Relaxed structures: AgCu2Al

In AgCu2Al, one Cu atom in 16 was replaced by Co, Pd or Pt. All runs used one cell of 32 atoms, in which the atoms and the lattice relaxed.

AgCu2Al (Cmmm), relaxed in PBE:
{"group": "Cmmm", "cell": {"a": 5.581, "b": 7.026, "c": 2.896}, "sites": [["Ag", "2c", 0, 0.5, 0.5], ["Al", "2d", 0, 0, 0.5], ["Cu", "4e", 0.25, 0.25, 0]]}

Co substituting for Cu in AgCu2Al (Cmmm), 1 in 16, spin-polarized, relaxed in PBE:
{"group": "C2/m", "cell": {"a": 11.139, "b": 11.589, "c": 8.916, "beta": 128.2}, "sites": [["Ag", "8j", 0.2479, 0.3747, 0.249], ["Ag", "8j", 0.2499, 0.3755, 0.7496], ["Al", "8j", 0.0021, 0.374, 0.7525], ["Al", "8j", 0.0025, 0.1215, 0.2604], ["Co", "2c", 0, 0, 0.5], ["Cu", "2a", 0, 0, 0], ["Cu", "2b", 0, 0.5, 0], ["Cu", "2d", 0, 0.5, 0.5], ["Cu", "4e", 0.25, 0.25, 0], ["Cu", "4f", 0.25, 0.25, 0.5], ["Cu", "4g", 0, 0.2463, 0], ["Cu", "4h", 0, 0.248, 0.5], ["Cu", "4i", 0.246, 0.5, 0.4951], ["Cu", "4i", 0.2481, 0, 0.998]]}

Pd substituting for Cu in AgCu2Al (Cmmm), 1 in 16, relaxed in PBE:
{"group": "C2/m", "cell": {"a": 11.145, "b": 11.543, "c": 8.997, "beta": 127.73}, "sites": [["Ag", "8j", 0.2422, 0.3723, 0.2434], ["Ag", "8j", 0.2492, 0.3761, 0.7489], ["Al", "8j", 0.0009, 0.1242, 0.2531], ["Al", "8j", 0.0034, 0.3742, 0.7533], ["Cu", "2a", 0, 0, 0], ["Cu", "2b", 0, 0.5, 0], ["Cu", "2d", 0, 0.5, 0.5], ["Cu", "4e", 0.25, 0.25, 0], ["Cu", "4f", 0.25, 0.25, 0.5], ["Cu", "4g", 0, 0.2441, 0], ["Cu", "4h", 0, 0.2492, 0.5], ["Cu", "4i", 0.2417, 0.5, 0.4921], ["Cu", "4i", 0.2475, 0, 0.9971], ["Pd", "2c", 0, 0, 0.5]]}

Pt substituting for Cu in AgCu2Al (Cmmm), 1 in 16, relaxed in PBE:
{"group": "C2/m", "cell": {"a": 11.139, "b": 11.529, "c": 8.994, "beta": 127.52}, "sites": [["Ag", "8j", 0.2403, 0.372, 0.2412], ["Ag", "8j", 0.2492, 0.3762, 0.7477], ["Al", "8j", 0.0007, 0.1235, 0.2538], ["Al", "8j", 0.0035, 0.3737, 0.7528], ["Cu", "2a", 0, 0, 0], ["Cu", "2b", 0, 0.5, 0], ["Cu", "2d", 0, 0.5, 0.5], ["Cu", "4e", 0.25, 0.25, 0], ["Cu", "4f", 0.25, 0.25, 0.5], ["Cu", "4g", 0, 0.2432, 0], ["Cu", "4h", 0, 0.2482, 0.5], ["Cu", "4i", 0.2409, 0.5, 0.4899], ["Cu", "4i", 0.2493, 0, 0.0001], ["Pt", "2c", 0, 0, 0.5]]}
